Trigonal GaAl2AsBi2 from first principles

GaAl2AsBi2 was modelled from GaAl2AsSb2 (P3m1; itself made from AlSb by substitution) by replacing Sb by Bi.

Our DFT code relaxed the cell in r2SCAN, with our DFT code's soft PAW datasets, plane waves to 500 eV, Gaussian smearing of 0.1 eV. A copy was also relaxed with PBEsol (our DFT code).

Computing times, on virtual CPUs of a shared AMD EPYC server
Method | k-points | One run
r2SCAN (our DFT code) | 7×7×1 | 46 s on 1 CPU
PBEsol (our DFT code) | 7×7×1 | 28 s on 1 CPU
rSCAN (VASP) | 7×7×1 | not given
mTASK (VASP) | 7×7×1 | not given
B3LYP (VASP) | 4×4×1 | not given
HSE06 (VASP) | 8×8×1 | not given
One run is the wall time to compute the 12-atom cell from scratch, at fixed geometry with those k-points, plus any analysis of its bands, orbitals and charges, which differs between methods. HSE06 (VASP) takes its exact exchange from every second k-point along each axis.

For the thermal conductivity, force constants were fitted to randomly displaced supercells, with k-meshes of their own, for the phonons' Boltzmann equation with three-phonon, four-phonon and isotope scattering. The crystal is perfect, ordered and at its 0 K volume, and conduction and scattering by electrons are left out. With r2SCAN or PBEsol, half of about 90 measured crystals came within a fifth and nine in ten within a factor of 2, not counting the softest and most anharmonic, for which no value is given. Where a gap was too narrow for Born charges, long-range dipole forces are left out, which in tests changed a value by up to about 10%. A random alloy can conduct several times less than an ordered one, and tens of times less if its masses differ widely. A learned potential lacks long-range dipole forces, and is typically 10 to 25% from DFT. A review of the runs doubts the band gap from B3LYP (VASP), as the k-mesh, or the interpolation on it, may be too coarse.

The crystal is trigonal (P3m1). Its primitive cell in fractional coordinates:
a, b, c = 4.325, 4.325, 21.438 Å; α, β, γ = 90°, 90°, 120°
Al 0.6667 0.3333 0.0006
Al 0 0 0.5001
Al 0 0 0.852
Al 0.6667 0.3333 0.676
Ga 0 0 0.1496
Ga 0.6667 0.3333 0.3249
As 0.6667 0.3333 0.1164
As 0 0 0.9674
Bi 0 0 0.2784
Bi 0 0 0.6284
Bi 0.6667 0.3333 0.4527
Bi 0.6667 0.3333 0.8037

At 0 K, r2SCAN finds no imaginary vibration at the zone centre.

Formation energy (eV/atom): r2SCAN gives −0.116, PBEsol gives 0.000
Volume per atom (Å³): r2SCAN gives 28.94, PBEsol gives 28.72
Mean lattice thermal conductivity at 300 K (W/(m K)): r2SCAN gives 8.6, PBEsol gives 5.3
Bulk modulus (GPa): PBEsol gives 49

It has no band gap in r2SCAN. It has none in HSE06 either. The hybrid B3LYP in our DFT code has no result, as its electronic state failed the program's own checks.